Fe2AsO (Imma)

Fe2AsO was modelled from Fe2BiO (I41/amd) by replacing Bi by As.

We optimised the atoms and lattice with plane-wave PBEsol in VASP, keeping the symmetry. For comparison we relaxed it with the machine-learned potential CHGNet 0.3.0.

Computing times, on virtual CPUs of a shared AMD EPYC server
Method | k-points | One run
PBEsol (VASP) | 10×10×10 | not given
CHGNet 0.3.0 | n/a | under 1 s on 1 CPU
PBEsol+DMFT (w2dynamics) | 8×8×8 | 7.1 min on 8 CPUs
One run is the wall time to compute the 8-atom cell from scratch, at fixed geometry with those k-points, plus any analysis of its bands, orbitals and charges, which differs between methods. DMFT's k-points and times are for primitive cells, which can have fewer atoms, and one run covers its bands and all the iterations of its loop.

To within 0.02 Å, the relaxed crystal has the higher symmetry I41/amd. A machine-learned potential finds that this structure, once disturbed, distorts and gains at least 297 meV per atom. In a test of crystals so near a higher symmetry, about one in twenty had stopped over 1 meV per atom short of its minimum. The density of states is a broadened average over interpolated bands, and can be 20% or more from the value at the Fermi level itself. Bulk Fe2AsO was computed with one antiparallel order, which can lower its symmetry. At its relaxed geometry under PBEsol, the parallel order ends about 55 meV per magnetic atom higher, and no other order was tried.

The crystal is orthorhombic (Imma). Its primitive cell in extended XYZ format, in Å:
8
Lattice="-2.2448 2.2446 5.7525 2.2448 -2.2446 5.7525 2.2448 2.2446 -5.7525" pbc="T T T"
O 2.245 0 2.876
O 0 0 5.753
Fe 2.245 1.122 1.438
Fe 1.122 2.245 -1.438
Fe 0 1.122 7.191
Fe 1.122 0 4.314
As 0 0 11.505
As 0 2.245 2.877

Property | PBEsol | CHGNet 0.3.0
Formation energy (eV/atom) | −0.131 | n/a
Volume per atom (Å³) | 14.49 | 16.04
Density of states at E_F (states/eV per atom) | 0.92 | n/a

It has no band gap in PBEsol, and the states at the Fermi level are mainly Fe d. Dynamical mean-field theory (PBEsol+DMFT in w2dynamics; U = 7.2 eV and J = 0.82 eV on Fe d; a static U of 2 eV on As p and 8 eV on O p) describes the paramagnet at 600 K. Such results depend on U and J, and some true Mott insulators stay metals. The paramagnet is a metal whose carriers scatter strongly off the large moments of Fe, so no mass enhancement is given. It has unscreened d moments of up to 2.3 μB.

At 0 K, CHGNet 0.3.0 finds it unstable against strain.